Computed properties of RbZnCO3F (P-6m2)

This crystal was built from KCdCO3F (P-6m2) by replacing Cd by Zn, then replacing K by Rb.

How was it computed?
We optimised the atoms and lattice with plane-wave r2SCAN in VASP, keeping the symmetry. We then ran G0W0@PBE (VASP) on the result. For comparison we relaxed it with LDA (VASP).

Computing times, on virtual CPUs of a shared server
Method | k-points | One run
r2SCAN (VASP) | 6×6×6 | not given
r2SCAN (GPAW) | 6×6×6 | 4 min on 8 CPUs
LDA (VASP) | 6×6×6 | not given
TPSS (Quantum ESPRESSO) | 6×6×6 | not given
HSE06@PBE (GPAW) | 3×3×3 | 62 s on 2 CPUs
G0W0@PBE (VASP) | 3×3×3 | not given
One run is the wall time to compute the 7-atom cell from scratch, at fixed geometry with those k-points, plus any analysis of its bands, orbitals and charges, which differs between methods.

A machine-learned potential finds that this structure, once disturbed, distorts and gains at least 185 meV per atom. The G0W0@PBE gap is rough, as its k-mesh is coarse. The formation energy's elemental references include diamond-cubic C.

Where are the atoms?
The crystal is hexagonal (P-6m2). Its primitive cell in POSCAR format:
RbZnCO3F
1.0
5.0146 0 0
-2.5073 4.3428 0
0 0 4.2831
C O F Rb Zn
1 3 1 1 1
Direct
0.3333 0.6667 0.5
0.1858 0.3716 0.5
0.1858 0.8142 0.5
0.6284 0.8142 0.5
0.6667 0.3333 0
0 0 0
0.6667 0.3333 0.5

C has 3 O at 1.28 Å.

What is known of its stability?
At 0 K, LDA finds it unstable, with imaginary vibration at the zone centre (down to 392i cm⁻¹).

What does the calculation predict?
Property | r2SCAN | G0W0@PBE | LDA
Band gap (eV) | 1.68 | 3.05 | 1.08
Formation energy (eV/atom) | −1.803 | n/a | −1.893
Volume per atom (Å³) | 13.32 | n/a | 12.61
Harmonic-mean electron mass (m_e) | 0.409 | n/a | 0.376
Highest TO phonon at Γ (cm⁻¹) | n/a | n/a | 1525

In r2SCAN the gap is nearly direct; the valence edge is mainly O p; the conduction edge is mainly Zn s.